Relaxed structures: RbKMg2BiSb

In RbKMg2BiSb, every Rb atom was replaced by Na or Cs. Each began in the structure of RbKMg2BiSb, and the atoms and the lattice relaxed within its symmetry.

RbKMg2BiSb (Aem2), relaxed in HSE06 (VASP):
{"group": "Aem2", "cell": {"a": 9.783, "b": 9.782, "c": 17.1}, "sites": [["Bi", "4b", 0.5, 0, 0.1739], ["Bi", "4c", 0.2497, 0.25, 0.4744], ["K", "4a", 0, 0, 0.4035], ["K", "4b", 0.5, 0, 0.4046], ["Mg", "4c", 0.0013, 0.25, 0.0747], ["Mg", "4c", 0.4985, 0.25, 0.0745], ["Mg", "8d", 0.2483, 0.0014, 0.0746], ["Rb", "4c", 0.2461, 0.25, 0.2512], ["Rb", "4c", 0.2462, 0.25, 0.7533], ["Sb", "4a", 0, 0, 0.1695], ["Sb", "4c", 0.2494, 0.25, 0.9785]]}

RbKMg2BiSb (Aem2), relaxed in r2SCAN (VASP):
{"group": "Aem2", "cell": {"a": 9.812, "b": 9.782, "c": 17.007}, "sites": [["Bi", "4b", 0.5, 0, 0.3259], ["Bi", "4c", 0.2497, 0.25, 0.0257], ["K", "4a", 0, 0, 0.0972], ["K", "4b", 0.5, 0, 0.096], ["Mg", "4c", 0.0011, 0.25, 0.4254], ["Mg", "4c", 0.4987, 0.25, 0.4254], ["Mg", "8d", 0.2485, 0.0011, 0.4254], ["Rb", "4c", 0.2464, 0.25, 0.2484], ["Rb", "4c", 0.2464, 0.25, 0.7462], ["Sb", "4a", 0, 0, 0.3304], ["Sb", "4c", 0.2496, 0.25, 0.5214]]}

RbKMg2BiSb (Aem2), relaxed in optPBE-vdW (VASP):
{"group": "Aem2", "cell": {"a": 9.863, "b": 9.825, "c": 17.048}, "sites": [["Bi", "4b", 0.5, 0, 0.3241], ["Bi", "4c", 0.2496, 0.25, 0.027], ["K", "4a", 0, 0, 0.0987], ["K", "4b", 0.5, 0, 0.097], ["Mg", "4c", 0.0012, 0.25, 0.4252], ["Mg", "4c", 0.4986, 0.25, 0.4253], ["Mg", "8d", 0.2483, 0.0013, 0.4253], ["Rb", "4c", 0.2462, 0.25, 0.248], ["Rb", "4c", 0.2463, 0.25, 0.7456], ["Sb", "4a", 0, 0, 0.3284], ["Sb", "4c", 0.2494, 0.25, 0.5228]]}

NaKMg2BiSb (Aem2), relaxed in PBEsol (VASP):
{"group": "Aem2", "cell": {"a": 9.52, "b": 9.476, "c": 16.045}, "sites": [["Bi", "4a", 0, 0, 0.1839], ["Bi", "4c", 0.2506, 0.25, 0.4641], ["K", "4a", 0, 0, 0.3974], ["K", "4b", 0.5, 0, 0.394], ["Mg", "4c", 0.0012, 0.25, 0.0736], ["Mg", "4c", 0.499, 0.25, 0.0739], ["Mg", "8d", 0.2515, 0.001, 0.0739], ["Na", "4c", 0.254, 0.25, 0.747], ["Na", "4c", 0.2542, 0.25, 0.2445], ["Sb", "4b", 0.5, 0, 0.1794], ["Sb", "4c", 0.2507, 0.25, 0.9684]]}

NaKMg2BiSb (Aem2), relaxed in r2SCAN (VASP):
{"group": "Aem2", "cell": {"a": 9.566, "b": 9.534, "c": 16.136}, "sites": [["Bi", "4a", 0, 0, 0.1826], ["Bi", "4c", 0.2506, 0.25, 0.4659], ["K", "4a", 0, 0, 0.3967], ["K", "4b", 0.5, 0, 0.3935], ["Mg", "4c", 0.0012, 0.25, 0.0738], ["Mg", "4c", 0.4988, 0.25, 0.0741], ["Mg", "8d", 0.2515, 0.0011, 0.074], ["Na", "4c", 0.2529, 0.25, 0.2452], ["Na", "4c", 0.2538, 0.25, 0.7459], ["Sb", "4b", 0.5, 0, 0.1782], ["Sb", "4c", 0.2506, 0.25, 0.97]]}

NaKMg2BiSb (Aem2), relaxed in optPBE-vdW (VASP):
{"group": "Aem2", "cell": {"a": 9.618, "b": 9.58, "c": 16.198}, "sites": [["Bi", "4a", 0, 0, 0.1836], ["Bi", "4c", 0.2506, 0.25, 0.4638], ["K", "4a", 0, 0, 0.3968], ["K", "4b", 0.5, 0, 0.3933], ["Mg", "4c", 0.0013, 0.25, 0.0735], ["Mg", "4c", 0.499, 0.25, 0.0738], ["Mg", "8d", 0.2516, 0.0011, 0.0737], ["Na", "4c", 0.2538, 0.25, 0.7485], ["Na", "4c", 0.2539, 0.25, 0.2459], ["Sb", "4b", 0.5, 0, 0.1791], ["Sb", "4c", 0.2508, 0.25, 0.9681]]}

CsKMg2BiSb (Aem2), relaxed in PBEsol (VASP):
{"group": "Aem2", "cell": {"a": 9.807, "b": 9.765, "c": 17.457}, "sites": [["Bi", "4a", 0, 0, 0.3326], ["Bi", "4c", 0.2499, 0.25, 0.028], ["Cs", "4c", 0.2547, 0.25, 0.7485], ["Cs", "4c", 0.2547, 0.25, 0.2506], ["K", "4a", 0, 0, 0.0934], ["K", "4b", 0.5, 0, 0.0927], ["Mg", "4c", 0.0015, 0.25, 0.4295], ["Mg", "4c", 0.4987, 0.25, 0.4298], ["Mg", "8d", 0.2511, 0.0013, 0.4296], ["Sb", "4b", 0.5, 0, 0.338], ["Sb", "4c", 0.2501, 0.25, 0.5239]]}

CsKMg2BiSb (Aem2), relaxed in r2SCAN (VASP):
{"group": "Aem2", "cell": {"a": 9.862, "b": 9.832, "c": 17.819}, "sites": [["Bi", "4a", 0, 0, 0.3363], ["Bi", "4c", 0.2498, 0.25, 0.0264], ["Cs", "4c", 0.2546, 0.25, 0.7472], ["Cs", "4c", 0.2546, 0.25, 0.2492], ["K", "4a", 0, 0, 0.0916], ["K", "4b", 0.5, 0, 0.0902], ["Mg", "4c", 0.0014, 0.25, 0.43], ["Mg", "4c", 0.4987, 0.25, 0.4304], ["Mg", "8d", 0.2509, 0.0013, 0.4302], ["Sb", "4b", 0.5, 0, 0.3419], ["Sb", "4c", 0.2499, 0.25, 0.5223]]}

CsKMg2BiSb (Aem2), relaxed in optPBE-vdW (VASP):
{"group": "Aem2", "cell": {"a": 9.92, "b": 9.882, "c": 17.717}, "sites": [["Bi", "4a", 0, 0, 0.3333], ["Bi", "4c", 0.2499, 0.25, 0.0277], ["Cs", "4c", 0.2547, 0.25, 0.7464], ["Cs", "4c", 0.2547, 0.25, 0.2487], ["K", "4a", 0, 0, 0.0948], ["K", "4b", 0.5, 0, 0.0942], ["Mg", "4c", 0.0016, 0.25, 0.4295], ["Mg", "4c", 0.4986, 0.25, 0.4299], ["Mg", "8d", 0.2512, 0.0014, 0.4297], ["Sb", "4b", 0.5, 0, 0.3386], ["Sb", "4c", 0.2501, 0.25, 0.5236]]}

CsKMg2BiSb (Aem2), held on the lattice of RbKMg2BiSb, relaxed in HSE06 (VASP):
{"group": "Aem2", "cell": {"a": 9.781, "b": 9.781, "c": 17.11}, "sites": [["Bi", "4b", 0.5, 0, 0.171], ["Bi", "4c", 0.25, 0.25, 0.4752], ["Cs", "4c", 0.2456, 0.25, 0.2538], ["Cs", "4c", 0.2456, 0.25, 0.7561], ["K", "4a", 0, 0, 0.4058], ["K", "4b", 0.5, 0, 0.406], ["Mg", "4c", 0.0013, 0.25, 0.0735], ["Mg", "4c", 0.4985, 0.25, 0.0736], ["Mg", "8d", 0.2487, 0.0014, 0.0736], ["Sb", "4a", 0, 0, 0.166], ["Sb", "4c", 0.2498, 0.25, 0.9792]]}

CsKMg2BiSb (Aem2), held on the lattice of RbKMg2BiSb, relaxed in PBEsol (VASP):
{"group": "Aem2", "cell": {"a": 9.752, "b": 9.71, "c": 16.856}, "sites": [["Bi", "4b", 0.5, 0, 0.3265], ["Bi", "4c", 0.2499, 0.25, 0.0262], ["Cs", "4c", 0.2457, 0.25, 0.247], ["Cs", "4c", 0.2457, 0.25, 0.7446], ["K", "4a", 0, 0, 0.0956], ["K", "4b", 0.5, 0, 0.0948], ["Mg", "4c", 0.0012, 0.25, 0.4263], ["Mg", "4c", 0.4986, 0.25, 0.4261], ["Mg", "8d", 0.2486, 0.0012, 0.426], ["Sb", "4a", 0, 0, 0.3314], ["Sb", "4c", 0.2498, 0.25, 0.5221]]}

CsKMg2BiSb (Aem2), held on the lattice of RbKMg2BiSb, relaxed in r2SCAN (VASP):
{"group": "Aem2", "cell": {"a": 9.812, "b": 9.782, "c": 17.008}, "sites": [["Bi", "4b", 0.5, 0, 0.3291], ["Bi", "4c", 0.25, 0.25, 0.0246], ["Cs", "4c", 0.2459, 0.25, 0.2455], ["Cs", "4c", 0.2459, 0.25, 0.743], ["K", "4a", 0, 0, 0.0953], ["K", "4b", 0.5, 0, 0.0949], ["Mg", "4c", 0.0011, 0.25, 0.4266], ["Mg", "4c", 0.4987, 0.25, 0.4264], ["Mg", "8d", 0.2488, 0.0011, 0.4264], ["Sb", "4a", 0, 0, 0.3341], ["Sb", "4c", 0.2499, 0.25, 0.5204]]}

CsKMg2BiSb (Aem2), held on the lattice of RbKMg2BiSb, relaxed in optPBE-vdW (VASP):
{"group": "Aem2", "cell": {"a": 9.862, "b": 9.825, "c": 17.048}, "sites": [["Bi", "4b", 0.5, 0, 0.3271], ["Bi", "4c", 0.2499, 0.25, 0.0256], ["Cs", "4c", 0.2458, 0.25, 0.2456], ["Cs", "4c", 0.2458, 0.25, 0.743], ["K", "4a", 0, 0, 0.0971], ["K", "4b", 0.5, 0, 0.096], ["Mg", "4c", 0.0013, 0.25, 0.4263], ["Mg", "4c", 0.4986, 0.25, 0.4261], ["Mg", "8d", 0.2485, 0.0013, 0.4262], ["Sb", "4a", 0, 0, 0.3319], ["Sb", "4c", 0.2497, 0.25, 0.5217]]}
